Relaxed structures: TiSnS4

In a sheet of TiSnS4, every Ti atom was replaced by Zr, Nb or Hf. Each began in the structure of TiSnS4, and the atoms and the in-plane lattice relaxed within its symmetry.

A sheet of ZrSnS4, held on the lattice of TiSnS4, relaxed in PBEsol (VASP):
6
Lattice="6.2107 0 0 0 3.4884 0 0 0 15.8901" pbc="T T F"
S 2.092 0 6.432
S 5.213 1.744 6.42
Zr 0 0 7.945
Sn 3.105 1.744 7.945
S 4.119 0 9.458
S 0.998 1.744 9.47
